Ru3Ir4Co (Amm2)

This crystal was modelled from Ru3Rh4Co (Amm2; itself made from Rh by substitution) by replacing Rh by Ir.

VASP relaxed the cell in r2SCAN, with PBE PAW potentials (Co, Ru_pv, Ir), a 500 eV cutoff, Gaussian smearing of 0.1 eV. A copy was also relaxed with the machine-learned potential SevenNet-l3i5.

Computing times, on virtual CPUs of a shared Intel Xeon server
Method | k-points | One run
r2SCAN (VASP) | 10×7×7 | not given
r2SCAN (GPAW) | 10×7×7 | 6.6 min on 8 CPUs
MS-PBEl (VASP) | 10×7×7 | not given
SevenNet-l3i5 | n/a | under 1 s on 1 CPU
PBEsol+DMFT (w2dynamics) | 10×6×6 | not given
One run is the wall time to compute the 8-atom cell from scratch, at fixed geometry with those k-points, plus any analysis of its bands, orbitals and charges, which differs between methods. DMFT's k-points and times are for primitive cells, which can have fewer atoms, and one run covers its bands and all the iterations of its loop.

The properties listed below are for a state with no moment on Co. The density of states is a broadened average over interpolated bands, and can be 20% or more from the value at the Fermi level itself.

Formation energy (eV/atom): r2SCAN gives 0.052, SevenNet-l3i5 gives 0.007
Volume per atom (Å³): r2SCAN gives 13.55, SevenNet-l3i5 gives 13.92
Bulk modulus (GPa): SevenNet-l3i5 gives 326
Density of states at E_F (states/eV per atom): r2SCAN gives 1.03

It has no band gap in r2SCAN, and the states at the Fermi level are mainly Ru d and Ir d. Dynamical mean-field theory (PBEsol+DMFT in w2dynamics; U = 7.3 eV and J = 0.88 eV on Co d; U = 4.7 eV and J = 0.62 eV on Ru d) describes the paramagnet at 600 K. Such results depend on U and J. The paramagnet is a Fermi liquid. It has a mass enhancement of 1.2 and no large unscreened d moment.

At 0 K, SevenNet-l3i5 finds no imaginary vibration in a supercell of 64 atoms. In r2SCAN it is unstable against its elements.

The crystal is orthorhombic (Amm2). Its primitive cell in extended XYZ format, in Å:
8
Lattice="3.7839 0 0 0 3.7891 3.7806 0 -3.7891 3.7806" pbc="T T T"
Co 1.892 0 1.884
Ru 0 1.856 1.882
Ru 0 -1.856 1.882
Ru 0 0 0.043
Ir 1.892 0 5.684
Ir 0 0 3.736
Ir 1.892 -1.908 3.786
Ir 1.892 1.908 3.786